Relaxed structures: LiAgS

In LiAgS, every S atom was replaced by O, Se or Te. Each began in the structure of LiAgS, and the atoms and the lattice relaxed within its symmetry.

LiAgSe (P4/nmm), held on the lattice of LiAgS, relaxed in PBEsol (VASP):
{"group": "P4/nmm", "origin": 2, "cell": {"a": 3.806, "c": 6.379}, "sites": [["Ag", "2c", 0.25, 0.25, 0.3441], ["Li", "2a", 0.25, 0.75, 0], ["Se", "2c", 0.25, 0.25, 0.7575]]}
